Relaxed structures: InSb

In InSb, every Sb atom was replaced by N, P, As or Bi. Each began in the structure of InSb, and the atoms and the lattice relaxed within its symmetry.

InSb (Immm), unstable to distortion according to a learned potential, relaxed in PBEsol (VASP):
{"group": "Immm", "cell": {"a": 3.18, "b": 5.581, "c": 6.012}, "sites": [["In", "2b", 0, 0.5, 0.5], ["Sb", "2d", 0, 0.5, 0]]}

InBi (Immm), unstable to distortion according to a learned potential, relaxed in PBEsol (VASP):
{"group": "Immm", "cell": {"a": 3.267, "b": 5.716, "c": 6.206}, "sites": [["Bi", "2d", 0, 0.5, 0], ["In", "2b", 0, 0.5, 0.5]]}

InAs (Immm), held on the lattice of InSb, relaxed in PBEsol (VASP):
{"group": "Immm", "cell": {"a": 3.18, "b": 5.581, "c": 6.012}, "sites": [["As", "2d", 0, 0.5, 0], ["In", "2b", 0, 0.5, 0.5]]}
